Relaxed structures: CaAuAs

Biaxial strain was applied to CaAuAs in the (10-10) plane. Positive strain is tensile. Indices refer to the conventional cell of the ordered crystal (P63/mmc). The atoms and the rest of the lattice relaxed, so that the only stress is the imposed one.

CaAuAs (P63/mmc), relaxed in vdW-DF-cx (SIESTA):
{"group": "P6_3/mmc", "cell": {"a": 4.45, "c": 7.783}, "sites": [["As", "2c", "1/3", "2/3", 0.25], ["Au", "2d", "1/3", "2/3", 0.75], ["Ca", "2a", 0, 0, 0]]}

CaAuAs (P63/mmc), -1% biaxial strain in the (10-10) plane, relaxed in PBEsol (VASP):
{"group": "Cmcm", "cell": {"a": 4.342, "b": 7.65, "c": 7.78}, "sites": [["As", "4c", 0, 0.3354, 0.75], ["Au", "4c", 0, 0.3337, 0.25], ["Ca", "4a", 0, 0, 0]]}

CaAuAs (P63/mmc), -1% biaxial strain in the (10-10) plane, relaxed in vdW-DF-cx (SIESTA):
{"group": "Cmcm", "cell": {"a": 4.405, "b": 7.761, "c": 7.707}, "sites": [["As", "4c", 0, 0.3357, 0.75], ["Au", "4c", 0, 0.3333, 0.25], ["Ca", "4a", 0, 0, 0]]}

CaAuAs (P63/mmc), +1% biaxial strain in the (10-10) plane, relaxed in PBEsol (VASP):
{"group": "Cmcm", "cell": {"a": 4.43, "b": 7.546, "c": 7.938}, "sites": [["As", "4c", 0, 0.3313, 0.75], ["Au", "4c", 0, 0.3329, 0.25], ["Ca", "4a", 0, 0, 0]]}

CaAuAs (P63/mmc), +1% biaxial strain in the (10-10) plane, relaxed in vdW-DF-cx (SIESTA):
{"group": "Cmcm", "cell": {"a": 4.494, "b": 7.655, "c": 7.862}, "sites": [["As", "4c", 0, 0.3311, 0.75], ["Au", "4c", 0, 0.3332, 0.25], ["Ca", "4a", 0, 0, 0]]}

CaAuAs (P63/mmc), +2% biaxial strain in the (10-10) plane, relaxed in PBEsol (VASP):
{"group": "Cmcm", "cell": {"a": 4.474, "b": 7.497, "c": 8.016}, "sites": [["As", "4c", 0, 0.3295, 0.75], ["Au", "4c", 0, 0.3323, 0.25], ["Ca", "4a", 0, 0, 0]]}

CaAuAs (P63/mmc), +2% biaxial strain in the (10-10) plane, relaxed in r2SCAN (GPAW):
{"group": "Cmcm", "cell": {"a": 4.512, "b": 7.561, "c": 8.139}, "sites": [["As", "4c", 0, 0.3293, 0.75], ["Au", "4c", 0, 0.3324, 0.25], ["Ca", "4a", 0, 0, 0]]}

CaAuAs (P63/mmc), +2% biaxial strain in the (10-10) plane, relaxed in vdW-DF-cx (SIESTA):
{"group": "Cmcm", "cell": {"a": 4.538, "b": 7.605, "c": 7.94}, "sites": [["As", "4c", 0, 0.3291, 0.75], ["Au", "4c", 0, 0.3328, 0.25], ["Ca", "4a", 0, 0, 0]]}

CaAuAs (P63/mmc), +2% biaxial strain in the (10-10) plane, other dimensions held, relaxed in PBEsol (VASP):
{"group": "Cmcm", "cell": {"a": 4.474, "b": 7.597, "c": 8.016}, "sites": [["As", "4c", 0, 0.3308, 0.75], ["Au", "4c", 0, 0.3329, 0.25], ["Ca", "4a", 0, 0, 0]]}

CaAuAs (P63/mmc), +2% biaxial strain in the (10-10) plane, other dimensions held, relaxed in vdW-DF-cx (SIESTA):
{"group": "Cmcm", "cell": {"a": 4.538, "b": 7.707, "c": 7.94}, "sites": [["As", "4c", 0, 0.3305, 0.75], ["Au", "4c", 0, 0.3333, 0.25], ["Ca", "4a", 0, 0, 0]]}
